Relaxed structures: Bi4O4Cl3Br

Biaxial strain was applied to Bi4O4Cl3Br in the (001) plane. Positive strain is tensile. Indices refer to the conventional cell of the ordered crystal (Amm2). On the tetragonal axes of the simpler crystal in which Cl and Br aren't told apart, (001) is of the type {001}. The atoms and the rest of the lattice relaxed, so that the only stress is the imposed one.

Bi4O4Cl3Br (Amm2), -3% biaxial strain in the (001) plane, relaxed in PBE+D3(BJ) (VASP):
{"group": "Amm2", "cell": {"a": 3.796, "b": 7.592, "c": 15.8}, "sites": [["Bi", "2a", 0, 0, 0.3348], ["Bi", "2a", 0, 0, 0.8337], ["Bi", "4e", 0.5, 0.2481, 0.1683], ["Br", "2a", 0, 0, 0.5678], ["Cl", "2a", 0, 0, 0.0782], ["Cl", "4e", 0.5, 0.2458, 0.9222], ["O", "2b", 0.5, 0, 0.2526], ["O", "2b", 0.5, 0, 0.7497], ["O", "4d", 0, 0.2491, 0.2512]]}

Bi4O4Cl3Br (Amm2), -1.5% biaxial strain in the (001) plane, relaxed in PBE+D3(BJ) (VASP):
{"group": "Amm2", "cell": {"a": 3.855, "b": 7.709, "c": 15.428}, "sites": [["Bi", "2a", 0, 0, 0.3353], ["Bi", "2a", 0, 0, 0.8345], ["Bi", "4e", 0.5, 0.248, 0.1676], ["Br", "2a", 0, 0, 0.5674], ["Cl", "2a", 0, 0, 0.0775], ["Cl", "4e", 0.5, 0.2455, 0.9228], ["O", "2b", 0.5, 0, 0.2525], ["O", "2b", 0.5, 0, 0.7497], ["O", "4d", 0, 0.2492, 0.2511]]}

Bi4O4Cl3Br (Amm2), +1.5% biaxial strain in the (001) plane, relaxed in PBE+D3(BJ) (VASP):
{"group": "Amm2", "cell": {"a": 3.973, "b": 7.944, "c": 14.736}, "sites": [["Bi", "2a", 0, 0, 0.3358], ["Bi", "2a", 0, 0, 0.836], ["Bi", "4e", 0.5, 0.2481, 0.1665], ["Br", "2a", 0, 0, 0.5668], ["Cl", "2a", 0, 0, 0.0759], ["Cl", "4e", 0.5, 0.2448, 0.9243], ["O", "2b", 0.5, 0, 0.2522], ["O", "2b", 0.5, 0, 0.7498], ["O", "4d", 0, 0.2494, 0.251]]}

Bi4O4Cl3Br (Amm2), +3% biaxial strain in the (001) plane, relaxed in PBE+D3(BJ) (VASP):
{"group": "Amm2", "cell": {"a": 4.031, "b": 8.062, "c": 14.416}, "sites": [["Bi", "2a", 0, 0, 0.3356], ["Bi", "2a", 0, 0, 0.8366], ["Bi", "4e", 0.5, 0.2484, 0.1661], ["Br", "2a", 0, 0, 0.5666], ["Cl", "2a", 0, 0, 0.0752], ["Cl", "4e", 0.5, 0.2443, 0.9251], ["O", "2b", 0.5, 0, 0.2519], ["O", "2b", 0.5, 0, 0.7498], ["O", "4d", 0, 0.2496, 0.2509]]}

Bi4O4Cl3Br (Amm2), +3% biaxial strain in the (001) plane, other dimensions held, relaxed in PBE+D3(BJ) (VASP):
{"group": "Amm2", "cell": {"a": 4.031, "b": 8.062, "c": 15.073}, "sites": [["Bi", "2a", 0, 0, 0.3331], ["Bi", "2a", 0, 0, 0.8332], ["Bi", "4e", 0.5, 0.2483, 0.1695], ["Br", "2a", 0, 0, 0.5695], ["Cl", "2a", 0, 0, 0.0807], ["Cl", "4e", 0.5, 0.2443, 0.9201], ["O", "2b", 0.5, 0, 0.2524], ["O", "2b", 0.5, 0, 0.7497], ["O", "4d", 0, 0.2495, 0.2511]]}
